Relaxed structures: La2NiZnO6

One point defect at a time was put into La2NiZnO6: La-on-Ni antisite; Zn vacancy; Ni-on-Zn antisite. The perfect cell has 40 atoms. Its lattice was held, and the atoms relaxed.

A neutral La-on-Ni antisite in La2NiZnO6 (R-3), 40-atom cell, spin-polarized, relaxed in PBEsol (VASP):
{"group": "R3", "cell": {"a": 10.994, "c": 13.018}, "sites": [["La", "3a", 0, 0, 0.2441], ["La", "3a", 0, 0, 0.7332], ["La", "3a", 0, 0, 0.9783], ["La", "9b", 0.0199, 0.5067, 0.2475], ["La", "9b", 0.1706, 0.3456, 0.0815], ["Ni", "9b", 0.1656, 0.8296, 0.3335], ["O", "9b", 0.0002, 0.2783, 0.7358], ["O", "9b", 0.0307, 0.2305, 0.2393], ["O", "9b", 0.0452, 0.6686, 0.9348], ["O", "9b", 0.0497, 0.2077, 0.9259], ["O", "9b", 0.0727, 0.8977, 0.4134], ["O", "9b", 0.1325, 0.6867, 0.4291], ["O", "9b", 0.1682, 0.0741, 0.5856], ["O", "9b", 0.1698, 0.1309, 0.0914], ["Zn", "3a", 0, 0, 0.4923], ["Zn", "9b", 0.1669, 0.8285, 0.8319]]}

A neutral Zn vacancy in La2NiZnO6 (R-3), 40-atom cell, spin-polarized, relaxed in PBEsol (VASP):
{"group": "R-3", "cell": {"a": 10.994, "c": 13.018}, "sites": [["La", "6c", 0, 0, 0.2512], ["La", "18f", 0.0145, 0.5063, 0.2479], ["Ni", "3a", 0, 0, 0], ["Ni", "9e", 0, 0.5, 0], ["O", "18f", 0.0017, 0.7218, 0.2577], ["O", "18f", 0.0112, 0.2267, 0.2474], ["O", "18f", 0.0379, 0.1563, 0.9172], ["O", "18f", 0.0717, 0.8949, 0.4141], ["Zn", "9d", 0, 0.5, 0.5]]}

A neutral Ni-on-Zn antisite in La2NiZnO6 (R-3), 40-atom cell, relaxed in PBEsol (VASP):
{"group": "R-3", "cell": {"a": 10.994, "c": 13.018}, "sites": [["La", "6c", 0, 0, 0.2482], ["La", "18f", 0.0023, 0.5021, 0.2494], ["Ni", "3a", 0, 0, 0], ["Ni", "3b", 0, 0, 0.5], ["Ni", "9e", 0, 0.5, 0], ["O", "18f", 0.0045, 0.7232, 0.2558], ["O", "18f", 0.0115, 0.2267, 0.2485], ["O", "18f", 0.0458, 0.1586, 0.9184], ["O", "18f", 0.057, 0.891, 0.4175], ["Zn", "9d", 0, 0.5, 0.5]]}
